Relaxed structures: Hf2Rh2In

Films of Hf2Rh2In were cut with (100) or (101) faces. Each has the bulk's composition, and bare surfaces. Indices refer to the conventional cell of the ordered crystal (P4/mbm). The in-plane lattice was held at the bulk's, and all atoms relaxed.

Hf2Rh2In (P4/mbm), relaxed in PBEsol:
{"group": "P4/mbm", "cell": {"a": 7.509, "c": 3.196}, "sites": [["Hf", "4g", 0.1629, 0.6629, 0], ["In", "2b", 0, 0, 0.5], ["Rh", "4h", 0.1327, 0.3673, 0.5]]}

The (100) surface of Hf2Rh2In (P4/mbm), 11.3 Å film, relaxed in r2SCAN:
15
Lattice="7.5814 0 0 0 3.193 0 0 0 22.9543" pbc="T T F"
Hf 6.496 0 6.663
Rh 0.994 1.597 6.705
In 3.806 1.597 7.578
Rh 6.588 1.597 8.717
Hf 1.249 0 8.944
Hf 5.062 0 10.325
Rh 2.844 1.597 10.402
In 0 1.597 11.477
Hf 2.52 0 12.63
Rh 4.737 1.597 12.553
Hf 6.333 0 14.01
Rh 0.993 1.597 14.237
In 3.775 1.597 15.377
Rh 6.587 1.597 16.249
Hf 1.085 0 16.292

The (100) surface of Hf2Rh2In (P4/mbm), 11.3 Å film, relaxed in PBEsol:
15
Lattice="7.5088 0 0 0 3.1964 0 0 0 22.9543" pbc="T T F"
Hf 6.471 0 6.672
Rh 1.025 1.598 6.762
In 3.783 1.598 7.637
Rh 6.522 1.598 8.715
Hf 1.235 0 8.982
Hf 5.017 0 10.325
Rh 2.817 1.598 10.421
In 0 1.598 11.477
Rh 4.692 1.598 12.533
Hf 2.492 0 12.629
Hf 6.273 0 13.972
Rh 0.987 1.598 14.239
In 3.726 1.598 15.317
Rh 6.484 1.598 16.192
Hf 1.037 0 16.282

The (101) surface of Hf2Rh2In (P4/mbm), 10.3 Å film, relaxed in r2SCAN:
35
Lattice="7.5814 0 0 0 8.2263 0 0 0 22.7834" pbc="T T F"
Hf 6.514 2.398 6.679
Rh 2.816 6.761 6.854
In 0.111 7.751 7.003
Rh 4.99 0.501 7.19
Hf 1.214 4.828 7.589
Rh 1.062 2.057 7.99
Hf 5.113 6.068 8.056
In 3.755 2.932 8.342
Rh 6.51 3.854 8.732
Hf 2.716 8.213 8.908
Hf 6.182 1.088 9.447
Rh 2.805 5.448 9.491
In 0.013 6.382 9.949
Hf 1.129 3.362 10.377
Rh 4.801 7.218 10.469
Rh 1.005 0.687 10.893
Hf 5.067 4.538 10.911
In 3.791 1.587 11.392
Rh 6.576 2.488 11.891
Hf 2.515 6.863 11.873
Rh 2.781 4.184 12.315
Hf 6.453 8.04 12.406
In 7.568 5.019 12.834
Hf 1.4 2.087 13.337
Rh 4.776 5.953 13.293
Hf 4.865 3.188 13.875
Rh 1.071 7.548 14.052
In 3.826 0.243 14.441
Hf 2.469 5.333 14.727
Rh 6.52 1.118 14.794
Hf 6.368 6.573 15.194
Rh 2.591 2.674 15.594
In 7.47 3.65 15.78
Rh 4.765 4.64 15.93
Hf 1.067 0.776 16.104

The (101) surface of Hf2Rh2In (P4/mbm), 10.3 Å film, relaxed in PBEsol:
35
Lattice="7.5088 0 0 0 8.1608 0 0 0 22.7834" pbc="T T F"
Hf 6.437 2.384 6.682
Rh 2.793 6.7 6.87
In 0.11 7.69 7.026
Rh 4.913 0.483 7.198
Hf 1.194 4.784 7.594
Rh 1.045 2.037 8.004
Hf 5.072 6.019 8.06
In 3.716 2.918 8.346
Rh 6.45 3.818 8.74
Hf 2.696 0.001 8.917
Hf 6.117 1.08 9.446
Rh 2.778 5.41 9.499
In 0.015 6.335 9.953
Hf 1.117 3.346 10.386
Rh 4.749 7.156 10.473
Rh 0.993 0.692 10.886
Hf 5.029 4.492 10.909
In 3.754 1.575 11.392
Rh 6.515 2.458 11.897
Hf 2.48 6.819 11.874
Rh 2.759 4.155 12.31
Hf 6.392 7.964 12.397
In 7.494 4.976 12.831
Hf 1.392 2.07 13.337
Rh 4.731 5.901 13.285
Hf 4.813 3.149 13.866
Rh 1.059 7.492 14.043
In 3.793 0.232 14.438
Hf 2.437 5.292 14.723
Rh 6.463 1.113 14.779
Hf 6.315 6.526 15.189
Rh 2.595 2.667 15.586
In 7.398 3.621 15.757
Rh 4.716 4.611 15.914
Hf 1.072 0.765 16.101
